Crystal record: MoRu3Cu2 (P4/mmm)

MoRu3Cu2 was built from MoPt3Cu2 (P4/mmm) by replacing Pt by Ru.

Structure relaxed by r2SCAN in our DFT code. Relaxed separately: the hybrid HSE06 (our DFT code).

Computing times, on virtual CPUs of a shared AMD EPYC server
Method | k-points | One run
r2SCAN (our DFT code) | 13×13×3 | 27 s on 1 CPU
LAK (VASP) | 13×13×3 | not given
mBEEF (VASP) | 13×13×3 | not given
HSE06 (our DFT code) | 11×11×3 | 39 s on 4 CPUs
One run is the wall time to compute the 6-atom cell from scratch, at fixed geometry with those k-points, plus any analysis of its bands, orbitals and charges, which differs between methods.

The plasma energy is the unscreened one, from the bands' slopes on the Fermi surface, which was sampled on a fine grid of its own, and not on the k-mesh. It is not the plasmon's energy, which is shifted by transitions between bands. Among metals that have been measured, Drude fits to optical data mostly come within 10% of such values for simple and noble metals. They are up to about 40% lower for transition metals and their compounds, and lower still for strongly correlated ones. The mean over directions is a root mean square, and can be far from the value in any one direction: here the values in the basal plane and along c differ by a factor of up to 1.5. The product ρλ of resistivity and mean free path follows from the Fermi surface alone, which was sampled on a fine grid of its own, and not on the k-mesh. It assumes one mean free path λ for all electrons, and gives neither ρ nor λ by itself. The smaller it is, the less resistivity a thin film's or wire's surfaces add. As a guide to real films it is rough: among metals that have been measured, fits to resistivity against thickness match it for some, and are larger for most, at times tenfold. The mean over directions is a harmonic one, and can be far from the value in any one direction: here the values in the basal plane and along c differ by a factor of up to 2.1. HSE06 tends to make a metal's bands too wide and its moments too large, so a GGA is often nearer to measurement.

{"space_group": "P4/mmm (No. 123)", "abc_angstrom": [2.724, 2.724, 10.781], "angles": [90, 90, 90], "sites": [["Cu", "2g", 0, 0, 0.3405], ["Mo", "1a", 0, 0, 0], ["Ru", "1d", 0.5, 0.5, 0.5], ["Ru", "2h", 0.5, 0.5, 0.1753]]}

At 0 K, PBEsol in our DFT code finds an imaginary vibration in a supercell of 300 atoms, which may only come from too few k-points. In r2SCAN it is unstable against its elements.

Property | r2SCAN | HSE06
Formation energy (eV/atom) | 0.304 | 0.384
Volume per atom (Å³) | 13.34 | 13.30
Drude plasma energy (mean over directions), in eV | 6.21 | n/a
Resistivity times mean free path, ρλ (mean over directions), in 10⁻¹⁶ Ω m² | 5.53 | n/a

It has no band gap in r2SCAN, and the states at the Fermi level are mainly Ru d. It has none in HSE06 either.